Magnetic moments of MgEuTl (Pnma)

The starting structure is Materials Project mp-1212743.

Method
VASP relaxed the atoms and the lattice in PBE+U, with PBE PAW potentials (Mg, Eu, Tl_d), a 520 eV cutoff, Gaussian smearing of 0.1 eV, U = 6 eV on Eu f and 3×5×3 k-points along the computed cell's own vectors. The spins are collinear and spin–orbit coupling is left out, so no moment has an orbital part. An atom's moment is the part within a sphere round it, so the atoms' moments needn't add up to the cell's. In a test, a search of spin orders like the one below ended with antiparallel spins for three in four known antiferromagnets, and with parallel ones for seven in eight ferromagnets.

Computing times, on virtual CPUs of a shared Intel Xeon server
Method | k-points | Work | Runs | Total CPU time
PBE+U (VASP) | 3×5×3 | 1 cell of 12 atoms, relaxed | 7 | 12 h
A total includes any relaxation, mostly from another method's geometry, and further runs for band edges, spin states, other properties or references, whose cells and meshes can differ.

The PBE+U formation energy is against the pure elements, each relaxed by the same method, and has no fitted corrections. In a test on known compounds, such values lay typically 0.05 eV per atom from measured enthalpies, and over 0.18 in one case of ten. It doesn't show whether the crystal is stable against other compounds.

Results
Net spin moment of the 12-atom cell: PBE+U gives 29.14 μB
Formation energy: PBE+U gives −0.303 eV/atom
Volume: PBE+U gives 30.28 Å³ per atom

In PBE+U the state given has parallel spins, and no gap or one of under 0.1 eV. Its spins started with sizes of 7 μB on Eu. The crystal was first relaxed from a start with parallel spins, and two other patterns of signs were then tried at that geometry. The first state is the one given. The nearest other had antiparallel spins that cancel, and lay 3 meV per atom of Eu above it. So small a difference leaves the true order open. The relaxation kept the symmetry of the atoms and their starting spins. Any distortions of under 0.02 Å were then averaged out.

Structure
The crystal is orthorhombic, Pnma (No. 62), with a = 8.183 Å, b = 4.985 Å, c = 8.910 Å. These and the sites are of the conventional cell, and the computed one has 12 atoms.

Element | Site | Position | Spin moment in PBE+U (μB)
Mg | 4c | 0.1540, 1/4, 0.9348 | 0.00
Eu | 4c | 0.0100, 1/4, 0.3131 | 6.77
Tl | 4c | 0.2162, 3/4, 0.1120 | 0.02